Relaxed structures: CaLa2Cu2Al7

One point defect at a time was put into CaLa2Cu2Al7: Ca-on-La antisite; Cu-on-La antisite. The perfect cell has 36 atoms. Its lattice was held, and the atoms relaxed.

CaLa2Cu2Al7 (C2/m), relaxed in r2SCAN:
{"group": "C2/m", "cell": {"a": 9.727, "b": 5.616, "c": 9.255, "beta": 110.51}, "sites": [["Al", "2d", 0, 0.5, 0.5], ["Al", "4i", 0.0778, 0.5, 0.226], ["Al", "8j", 0.1759, 0.2462, 0.774], ["Ca", "2a", 0, 0, 0], ["Cu", "4i", 0.1646, 0.5, 0.9935], ["La", "4i", 0.1435, 0, 0.4303]]}

CaLa2Cu2Al7 (C2/m), relaxed in PBEsol:
{"group": "C2/m", "cell": {"a": 9.668, "b": 5.582, "c": 9.187, "beta": 110.54}, "sites": [["Al", "2d", 0, 0.5, 0.5], ["Al", "4i", 0.0783, 0.5, 0.2271], ["Al", "8j", 0.1756, 0.2461, 0.7729], ["Ca", "2a", 0, 0, 0], ["Cu", "4i", 0.1648, 0.5, 0.9937], ["La", "4i", 0.1436, 0, 0.4306]]}

CaLa2Cu2Al7 (C2/m), relaxed in r2SCAN+rVV10:
{"group": "C2/m", "cell": {"a": 9.697, "b": 5.599, "c": 9.234, "beta": 110.49}, "sites": [["Al", "2d", 0, 0.5, 0.5], ["Al", "4i", 0.0778, 0.5, 0.226], ["Al", "8j", 0.1758, 0.2463, 0.774], ["Ca", "2a", 0, 0, 0], ["Cu", "4i", 0.1647, 0.5, 0.9937], ["La", "4i", 0.1437, 0, 0.4307]]}

A neutral Ca-on-La antisite in CaLa2Cu2Al7 (C2/m), 36-atom cell, relaxed in r2SCAN:
36
Lattice="-2.8078 -1.6211 -8.6681 0 9.7266 0 8.4234 -4.8633 0" pbc="T T T"
Ca 5.613 3.241 -8.661
Cu 5.616 -3.252 -8.609
Cu 2.815 1.625 -8.615
Cu -0.008 6.489 -8.609
Al 4.191 -4.062 -6.699
Al 0.001 -1.6 -6.699
Al 5.615 -1.596 -6.708
Al -1.385 0.8 -6.699
Al 1.38 0.796 -6.712
Al 4.233 0.796 -6.708
Al 2.806 3.268 -6.708
Al -1.422 5.661 -6.699
Al 1.425 5.661 -6.708
Ca 5.614 3.241 -4.983
La 2.805 -1.62 -4.936
La 0 3.24 -4.936
Al 5.615 -3.244 -4.335
Al 2.81 1.622 -4.336
Al -0.002 6.485 -4.335
La -0.028 -0.016 -3.723
La 5.617 0.033 -3.731
La 2.837 4.848 -3.731
Al 4.193 -2.415 -1.96
Al 7.037 -2.416 -1.966
Al 2.806 -0.023 -1.964
Al 1.383 2.442 -1.964
Al 7.005 2.44 -1.955
Al 0.005 4.839 -1.96
Al 5.616 4.847 -1.955
Al 1.427 7.302 -1.966
Al 4.227 2.44 -1.95
Cu 5.622 -3.23 -0.05
Ca 5.615 0.002 -0.012
Cu 2.788 1.61 -0.048
Ca 2.81 4.862 -0.012
Cu 0.014 6.483 -0.05

A neutral Ca-on-La antisite in CaLa2Cu2Al7 (C2/m), 36-atom cell, relaxed in PBEsol:
36
Lattice="-2.7909 -1.6113 -8.6031 0 9.668 0 8.3727 -4.834 0" pbc="T T T"
Cu 2.798 1.615 -8.55
Ca 5.579 3.221 -8.598
Cu 5.583 -3.232 -8.546
Cu -0.008 6.451 -8.546
Al 1.37 0.791 -6.655
Al 4.208 0.788 -6.65
Al 2.786 3.25 -6.65
Al 4.164 -4.035 -6.641
Al 0.004 -1.588 -6.641
Al 5.581 -1.586 -6.649
Al -1.374 0.798 -6.641
Al -1.413 5.623 -6.641
Al 1.417 5.626 -6.649
La 2.789 -1.61 -4.895
La 0 3.22 -4.895
Ca 5.58 3.222 -4.943
Al 5.582 -3.22 -4.302
Al 2.788 1.61 -4.304
Al 0.002 6.444 -4.302
La -0.026 -0.015 -3.701
La 5.584 0.032 -3.705
La 2.82 4.819 -3.705
Al 4.167 -2.399 -1.954
Al 6.996 -2.4 -1.96
Al 2.788 -0.024 -1.959
Al 1.373 2.427 -1.959
Al 0.005 4.808 -1.954
Al 1.419 7.259 -1.96
Al 4.202 2.426 -1.94
Al 6.962 2.426 -1.945
Al 5.582 4.816 -1.945
Cu 5.588 -3.207 -0.048
Ca 5.581 0.003 -0.013
Cu 2.768 1.598 -0.046
Ca 2.793 4.832 -0.013
Cu 0.017 6.443 -0.048

A neutral Ca-on-La antisite in CaLa2Cu2Al7 (C2/m), 36-atom cell, relaxed in r2SCAN+rVV10:
36
Lattice="-2.7994 -1.6162 -8.65 0 9.6973 0 8.3981 -4.8486 0" pbc="T T T"
Cu 5.599 -3.242 -8.592
Cu 2.806 1.62 -8.599
Ca 5.597 3.231 -8.644
Cu -0.008 6.47 -8.592
Al 4.179 -4.05 -6.685
Al 0 -1.595 -6.685
Al 5.598 -1.592 -6.694
Al -1.381 0.798 -6.685
Al 1.376 0.795 -6.698
Al 4.22 0.794 -6.694
Al 2.798 3.258 -6.694
Al -1.418 5.644 -6.685
Al 1.42 5.644 -6.694
Ca 5.597 3.232 -4.97
La 2.797 -1.615 -4.923
La 0 3.23 -4.923
Al 5.599 -3.236 -4.326
Al 2.803 1.618 -4.327
Al -0.003 6.466 -4.326
La -0.025 -0.014 -3.718
La 5.601 0.03 -3.726
La 2.827 4.835 -3.726
Al 4.181 -2.409 -1.955
Al 7.016 -2.409 -1.961
Al 2.798 -0.022 -1.959
Al 1.38 2.434 -1.959
Al 6.984 2.433 -1.952
Al 0.004 4.825 -1.955
Al 5.599 4.832 -1.952
Al 1.421 7.28 -1.961
Al 4.214 2.433 -1.948
Cu 5.605 -3.222 -0.049
Ca 5.598 0.002 -0.011
Cu 2.782 1.606 -0.047
Ca 2.801 4.847 -0.011
Cu 0.012 6.465 -0.049

A neutral Cu-on-La antisite in CaLa2Cu2Al7 (C2/m), 36-atom cell, relaxed in r2SCAN:
36
Lattice="-2.8078 -1.6211 -8.6681 0 9.7266 0 8.4234 -4.8633 0" pbc="T T T"
Ca 2.809 -1.609 -8.664
Ca 0.011 3.237 -8.664
Cu 5.623 -3.185 -8.579
Cu 2.745 1.585 -8.553
Cu 0.053 6.462 -8.579
Al 4.242 -4.107 -6.666
Al -0.081 -1.624 -6.66
Al -1.447 0.741 -6.66
Al 4.254 0.859 -6.683
Al 2.871 3.254 -6.683
Al -1.436 5.727 -6.666
Al 5.614 -1.567 -6.634
Al 1.339 0.773 -6.646
Al 1.45 5.645 -6.634
Cu 5.585 3.224 -5.96
La 2.807 -1.617 -4.912
La 0.003 3.239 -4.912
Al 5.619 -3.176 -4.29
Al 2.755 1.591 -4.294
Al 0.059 6.455 -4.29
La 5.62 0.221 -3.755
La 3.001 4.756 -3.755
La -0.191 -0.11 -3.742
Al 4.2 -2.391 -1.973
Al 7.034 -2.395 -1.953
Al 2.79 -0.025 -1.956
Al 1.373 2.428 -1.956
Al 0.029 4.833 -1.973
Al 1.443 7.289 -1.953
Al 4.211 2.431 -1.897
Al 7.028 2.434 -1.86
Al 5.622 4.87 -1.86
Ca 0 0 -0.068
Cu 5.581 -3.141 -0.009
Cu 2.78 1.605 -0.008
Cu 0.07 6.404 -0.009

A neutral Cu-on-La antisite in CaLa2Cu2Al7 (C2/m), 36-atom cell, relaxed in PBEsol:
36
Lattice="-2.7909 -1.6113 -8.6031 0 9.668 0 8.3727 -4.834 0" pbc="T T T"
Cu 5.59 -3.171 -8.517
Cu 2.734 1.578 -8.495
Cu 0.048 6.427 -8.517
Al 4.211 -4.077 -6.609
Al -0.075 -1.612 -6.602
Al 5.58 -1.558 -6.579
Al -1.433 0.741 -6.602
Al 1.33 0.768 -6.594
Al 4.227 0.845 -6.63
Al 2.846 3.238 -6.63
Al 1.441 5.611 -6.579
Al -1.425 5.685 -6.609
Cu 5.55 3.204 -5.845
La 2.79 -1.607 -4.876
La 0.003 3.219 -4.876
Al 5.586 -3.158 -4.26
Al 2.739 1.581 -4.269
Al 0.058 6.416 -4.26
La -0.191 -0.11 -3.717
La 5.585 0.224 -3.733
La 2.987 4.725 -3.733
Al 4.175 -2.373 -1.969
Al 2.769 -0.027 -1.953
Al 1.361 2.412 -1.953
Al 0.032 4.802 -1.969
Al 6.993 -2.377 -1.949
Al 4.186 2.417 -1.891
Al 6.986 2.421 -1.854
Al 5.589 4.84 -1.854
Al 1.438 7.244 -1.949
Cu 5.552 -3.118 -0.009
Ca -0.002 -0.001 -0.048
Ca 5.582 0.013 -0.001
Cu 2.754 1.59 -0.008
Ca 2.802 4.828 -0.001
Cu 0.075 6.367 -0.009

A neutral Cu-on-La antisite in CaLa2Cu2Al7 (C2/m), 36-atom cell, relaxed in r2SCAN+rVV10:
36
Lattice="-2.7994 -1.6162 -8.65 0 9.6973 0 8.3981 -4.8486 0" pbc="T T T"
Cu 5.606 -3.176 -8.562
Ca 2.8 -1.604 -8.645
Ca 0.011 3.227 -8.645
Cu 0.052 6.443 -8.562
Cu 2.738 1.581 -8.539
Al 4.228 -4.094 -6.652
Al 4.24 0.855 -6.669
Al 2.861 3.245 -6.669
Al -1.432 5.709 -6.652
Al -0.079 -1.618 -6.646
Al 5.597 -1.564 -6.621
Al -1.441 0.741 -6.646
Al 1.337 0.772 -6.633
Al 1.444 5.629 -6.621
Cu 5.569 3.215 -5.935
La 2.798 -1.612 -4.9
La 0.003 3.229 -4.9
Al 5.602 -3.172 -4.282
Al 2.751 1.589 -4.286
Al 0.054 6.438 -4.282
La -0.186 -0.107 -3.736
La 5.603 0.216 -3.748
La 2.988 4.744 -3.748
Al 4.188 -2.384 -1.969
Al 2.781 -0.025 -1.952
Al 1.369 2.42 -1.952
Al 0.029 4.819 -1.969
Al 7.013 -2.388 -1.949
Al 4.199 2.424 -1.896
Al 7.007 2.427 -1.86
Al 5.605 4.854 -1.86
Al 1.438 7.267 -1.949
Ca 0 0 -0.064
Cu 5.565 -3.134 -0.008
Cu 2.773 1.601 -0.007
Cu 0.068 6.387 -0.008
